Relaxed structures: CaTaAs2

In CaTaAs2, one As atom in 14 was replaced by Si or P. All runs used one cell of 28 atoms, in which the atoms and the lattice relaxed.

CaTaAs2 (R-3m), relaxed in r2SCAN:
{"group": "R-3m", "cell": {"a": 3.786, "c": 20.393}, "sites": [["As", "6c", 0, 0, 0.24], ["Ca", "3a", 0, 0, 0], ["Ta", "3b", 0, 0, 0.5]]}

CaTaAs2 (R-3m), relaxed in PBEsol:
{"group": "R-3m", "cell": {"a": 3.73, "c": 20.382}, "sites": [["As", "6c", 0, 0, 0.2406], ["Ca", "3a", 0, 0, 0], ["Ta", "3b", 0, 0, 0.5]]}

Si substituting for As in CaTaAs2 (R-3m), 1 in 14, relaxed in r2SCAN:
{"group": "R3", "cell": {"a": 10.004, "c": 20.454}, "sites": [["As", "3a", 0, 0, 0.4729], ["As", "9b", 0.0441, 0.8063, 0.1416], ["As", "9b", 0.0511, 0.811, 0.6209], ["As", "9b", 0.1412, 0.4286, 0.9538], ["As", "9b", 0.1418, 0.426, 0.4745], ["Ca", "3a", 0, 0, 0.7147], ["Ca", "9b", 0.0465, 0.8079, 0.3802], ["Ca", "9b", 0.1419, 0.4295, 0.7144], ["Si", "3a", 0, 0, 0.9539], ["Ta", "3a", 0, 0, 0.2141], ["Ta", "9b", 0.05, 0.8201, 0.8816], ["Ta", "9b", 0.1524, 0.4301, 0.2145]]}

Si substituting for As in CaTaAs2 (R-3m), 1 in 14, relaxed in PBEsol:
{"group": "R3", "cell": {"a": 9.856, "c": 20.427}, "sites": [["As", "3a", 0, 0, 0.4727], ["As", "9b", 0.0446, 0.8065, 0.1412], ["As", "9b", 0.05, 0.8105, 0.6214], ["As", "9b", 0.1416, 0.4283, 0.9545], ["As", "9b", 0.1421, 0.4269, 0.4737], ["Ca", "3a", 0, 0, 0.7144], ["Ca", "9b", 0.0467, 0.8082, 0.3802], ["Ca", "9b", 0.1422, 0.4296, 0.7145], ["Si", "3a", 0, 0, 0.9544], ["Ta", "3a", 0, 0, 0.2141], ["Ta", "9b", 0.0481, 0.8165, 0.8818], ["Ta", "9b", 0.1474, 0.4298, 0.2142]]}

P substituting for As in CaTaAs2 (R-3m), 1 in 14, relaxed in r2SCAN:
{"group": "R3", "cell": {"a": 10.001, "c": 20.356}, "sites": [["As", "3a", 0, 0, 0.1874], ["As", "9b", 0.0427, 0.8047, 0.8561], ["As", "9b", 0.0519, 0.8111, 0.3354], ["As", "9b", 0.1404, 0.4256, 0.1884], ["As", "9b", 0.1419, 0.4285, 0.6679], ["Ca", "3a", 0, 0, 0.429], ["Ca", "9b", 0.0473, 0.8085, 0.0947], ["Ca", "9b", 0.1443, 0.4334, 0.4273], ["P", "3a", 0, 0, 0.6694], ["Ta", "3a", 0, 0, 0.9281], ["Ta", "9b", 0.0477, 0.8252, 0.5964], ["Ta", "9b", 0.1532, 0.4289, 0.9292]]}

P substituting for As in CaTaAs2 (R-3m), 1 in 14, relaxed in PBEsol:
{"group": "R3", "cell": {"a": 9.853, "c": 20.325}, "sites": [["As", "3a", 0, 0, 0.4732], ["As", "9b", 0.044, 0.805, 0.1417], ["As", "9b", 0.0488, 0.8088, 0.6214], ["As", "9b", 0.1415, 0.4271, 0.4728], ["As", "9b", 0.1428, 0.4284, 0.9545], ["Ca", "3a", 0, 0, 0.7139], ["Ca", "9b", 0.0473, 0.8091, 0.3806], ["Ca", "9b", 0.1452, 0.4335, 0.713], ["P", "3a", 0, 0, 0.9555], ["Ta", "3a", 0, 0, 0.2132], ["Ta", "9b", 0.0474, 0.823, 0.8825], ["Ta", "9b", 0.1446, 0.4299, 0.2147]]}
